Relaxed structures: WTi2VO8

In WTi2VO8, one O atom in 16 (next to 2 Ti and 1 V) was replaced by N or P. All runs used one cell of 24 atoms, in which the atoms and the lattice relaxed.

N substituting for O (next to 2 Ti and 1 V) in WTi2VO8 (Cmmm), 1 in 16, spin-polarized, not the ground state, relaxed in r2SCAN:
{"group": "Imm2", "cell": {"a": 6.603, "b": 11.915, "c": 6.52}, "sites": [["N", "2a", 0, 0, 0.3047], ["O", "2a", 0, 0, 0.6945], ["O", "2b", 0, 0.5, 0.3072], ["O", "2b", 0, 0.5, 0.6933], ["O", "4d", 0, 0.2508, 0.3005], ["O", "4d", 0, 0.2549, 0.7045], ["O", "8e", 0.1976, 0.1323, 0.9975], ["O", "8e", 0.198, 0.3675, 0.0049], ["Ti", "4d", 0, 0.1169, 0.4927], ["Ti", "4d", 0, 0.3783, 0.4989], ["V", "2a", 0, 0, 0.0025], ["V", "2b", 0, 0.5, 0.0005], ["W", "4d", 0, 0.251, 0.9972]]}

N substituting for O (next to 2 Ti and 1 V) in WTi2VO8 (Cmmm), 1 in 16, spin-polarized, not the ground state, relaxed in PBEsol:
{"group": "Imm2", "cell": {"a": 6.622, "b": 11.733, "c": 6.497}, "sites": [["N", "2a", 0, 0, 0.7007], ["O", "2a", 0, 0, 0.3029], ["O", "2b", 0, 0.5, 0.3031], ["O", "2b", 0, 0.5, 0.6971], ["O", "4d", 0, 0.2507, 0.7004], ["O", "4d", 0, 0.2529, 0.298], ["O", "8e", 0.1978, 0.3705, 0.9975], ["O", "8e", 0.1981, 0.1291, 0.0027], ["Ti", "4d", 0, 0.118, 0.503], ["Ti", "4d", 0, 0.3782, 0.5007], ["V", "2a", 0, 0, 0.9889], ["V", "2b", 0, 0.5, 0.9993], ["W", "4d", 0, 0.2505, 0.0016]]}

N substituting for O (next to 2 Ti and 1 V) in WTi2VO8 (Cmmm), 1 in 16, spin-polarized, not the ground state, relaxed in r2SCAN+D3(BJ):
{"group": "Imm2", "cell": {"a": 6.584, "b": 11.89, "c": 6.503}, "sites": [["N", "2a", 0, 0, 0.6956], ["O", "2a", 0, 0, 0.305], ["O", "2b", 0, 0.5, 0.3065], ["O", "2b", 0, 0.5, 0.6932], ["O", "4d", 0, 0.2508, 0.6996], ["O", "4d", 0, 0.2548, 0.2957], ["O", "8e", 0.1978, 0.132, 0.0026], ["O", "8e", 0.1984, 0.3677, 0.995], ["Ti", "4d", 0, 0.1169, 0.507], ["Ti", "4d", 0, 0.3784, 0.5012], ["V", "2a", 0, 0, 0.9972], ["V", "2b", 0, 0.5, 0.9996], ["W", "4d", 0, 0.251, 0.0027]]}

P substituting for O (next to 2 Ti and 1 V) in WTi2VO8 (Cmmm), 1 in 16, spin-polarized, not the ground state, relaxed in r2SCAN:
{"group": "Imm2", "cell": {"a": 6.569, "b": 12.115, "c": 6.785}, "sites": [["O", "2a", 0, 0, 0.3151], ["O", "2b", 0, 0.5, 0.3141], ["O", "2b", 0, 0.5, 0.689], ["O", "4d", 0, 0.2464, 0.7074], ["O", "4d", 0, 0.266, 0.3007], ["O", "8e", 0.1967, 0.1355, 0.025], ["O", "8e", 0.199, 0.3642, 0.9858], ["P", "2a", 0, 0, 0.7124], ["Ti", "4d", 0, 0.1306, 0.4613], ["Ti", "4d", 0, 0.3817, 0.499], ["V", "2a", 0, 0, 0.0302], ["V", "2b", 0, 0.5, 0.9973], ["W", "4d", 0, 0.2514, 0.981]]}

P substituting for O (next to 2 Ti and 1 V) in WTi2VO8 (Cmmm), 1 in 16, spin-polarized, not the ground state, relaxed in PBEsol:
{"group": "Imm2", "cell": {"a": 6.589, "b": 11.91, "c": 6.724}, "sites": [["O", "2a", 0, 0, 0.6851], ["O", "2b", 0, 0.5, 0.3038], ["O", "2b", 0, 0.5, 0.691], ["O", "4d", 0, 0.2464, 0.2963], ["O", "4d", 0, 0.266, 0.7046], ["O", "8e", 0.1973, 0.1329, 0.9772], ["O", "8e", 0.1986, 0.3697, 0.0151], ["P", "2a", 0, 0, 0.2841], ["Ti", "4d", 0, 0.1325, 0.5368], ["Ti", "4d", 0, 0.381, 0.4969], ["V", "2a", 0, 0, 0.9696], ["V", "2b", 0, 0.5, 0.0027], ["W", "4d", 0, 0.2521, 0.0126]]}

P substituting for O (next to 2 Ti and 1 V) in WTi2VO8 (Cmmm), 1 in 16, spin-polarized, not the ground state, relaxed in r2SCAN+D3(BJ):
{"group": "Imm2", "cell": {"a": 6.552, "b": 12.084, "c": 6.751}, "sites": [["O", "2a", 0, 0, 0.3155], ["O", "2b", 0, 0.5, 0.3136], ["O", "2b", 0, 0.5, 0.6904], ["O", "4d", 0, 0.2462, 0.7062], ["O", "4d", 0, 0.2663, 0.299], ["O", "8e", 0.197, 0.1353, 0.0251], ["O", "8e", 0.1991, 0.3648, 0.9849], ["P", "2a", 0, 0, 0.7126], ["Ti", "4d", 0, 0.131, 0.4617], ["Ti", "4d", 0, 0.3816, 0.5002], ["V", "2a", 0, 0, 0.0306], ["V", "2b", 0, 0.5, 0.9981], ["W", "4d", 0, 0.2515, 0.9824]]}
